Computed properties of Mg10TlIn (C2)

The starting structure is that of Mg5In (R32), with half of the In replaced by Tl in one ordered arrangement.

Method
Structure relaxed by r2SCAN in the program VASP. Also run on that structure: all-electron LDA (VWN) (FLEUR). Relaxed separately: PBE (VASP) and the machine-learned potential PET-MAD-S 1.6.

Computing times, on virtual CPUs of a shared server
Method | k-points | One run
r2SCAN (VASP) | 6×6×3 | not given
r2SCAN (GPAW) | 6×6×3 | 26 min on 8 CPUs
PBE (VASP) | 6×6×3 | not given
LDA (VWN) (FLEUR) | 6×6×3 | not given
revTPSS (VASP) | 6×6×3 | not given
PET-MAD-S 1.6 | n/a | under 1 s on 1 CPU
One run is the wall time to compute the 12-atom cell from scratch, at fixed geometry with those k-points, plus any analysis of its bands, orbitals and charges, which differs between methods.

The density of states is a broadened average over interpolated bands, and can be 20% or more from the value at the Fermi level itself. The k-mesh alone can make changes of about 3% in the density of states, so its trend here is hardly resolved.

Structure
data_Mg10TlIn
_symmetry_space_group_name_H-M 'C2'
_symmetry_Int_Tables_number 5
_cell_length_a 10.826
_cell_length_b 5.506
_cell_length_c 9.508
_cell_angle_alpha 90
_cell_angle_beta 107.88
_cell_angle_gamma 90
loop_
_atom_site_label
_atom_site_fract_x
_atom_site_fract_y
_atom_site_fract_z
Mg1 0.249 0.8331 0.249
Mg2 0.2499 0.3319 0.0824
Mg3 0.2505 0.3335 0.4172
Mg4 0.4987 0.0007 0.1654
Mg5 0.0013 0.0008 0.3318
In1 0 0.0008 0
Tl1 0 0.4991 0.5

Properties
Method | Formation energy (eV/atom) | Volume per atom (Å³) | Bulk modulus (GPa) | Density of states within 0.4 eV of E_F (states/eV per atom)
r2SCAN | −0.038 | 22.48 | n/a | 0.36
PBE | −0.029 | 23.15 | n/a | 0.40
PET-MAD-S 1.6 | −0.045 | 22.69 | 40 | n/a
LDA (VWN) | n/a | n/a | n/a | 0.40

It has no band gap in r2SCAN. Local-orbital PBE+D3 in the program CP2K has no result, as its relaxation didn't settle in 14 steps.

Stability
At 0 K, PET-MAD-S 1.6 finds no imaginary vibration in a supercell of 48 atoms.